Computed properties of AgSn3 (Cmmm)

This crystal was modelled from AgIn3 (C2/m; itself made from In by substitution) by replacing In by Sn.

We optimised the atoms and lattice with plane-wave r2SCAN in VASP, keeping the symmetry. For comparison we relaxed it with PBEsol (VASP) and the machine-learned potential SevenNet-l3i5.

Computing times, on virtual CPUs of a shared server
Method | k-points | One run
r2SCAN (VASP) | 7×7×11 | 2.4 min on 1 CPU
PBEsol (VASP) | 7×7×11 | 61 s on 1 CPU
SevenNet-l3i5 | n/a | under 1 s on 1 CPU
One run is the wall time to compute the 4-atom cell from scratch, at fixed geometry with those k-points, plus any analysis of its bands, orbitals and charges, which differs between methods.

A machine-learned potential finds that this structure, once disturbed, distorts and gains at least 28 meV per atom. The density of states is a broadened average over interpolated bands, and can be 20% or more from the value at the Fermi level itself. The Fermi velocity is from interpolated bands, which at times puts it 10 to 20% too low.

Formation energy (eV/atom): r2SCAN gives 0.240, PBEsol gives 0.061, SevenNet-l3i5 gives 0.087
Volume per atom (Å³): r2SCAN gives 24.71, PBEsol gives 23.87, SevenNet-l3i5 gives 25.76
Density of states at E_F (states/eV per atom): r2SCAN gives 0.41, PBEsol gives 0.41
Mean Fermi velocity (10⁵ m/s): r2SCAN gives 9.2, PBEsol gives 9.3

It has no band gap in r2SCAN, and the states at the Fermi level are mainly Sn p.

At 0 K, SevenNet-l3i5 finds it unstable, with imaginary vibration at the zone centre (down to 38i cm⁻¹). In r2SCAN it is unstable against its elements.

Orthorhombic, Cmmm (No. 65), with a = 6.566 Å, b = 8.750 Å, c = 3.441 Å
Ag 2b (0, 1/2, 0)
Sn 2a (0, 0, 0), 4f (1/4, 1/4, 1/2)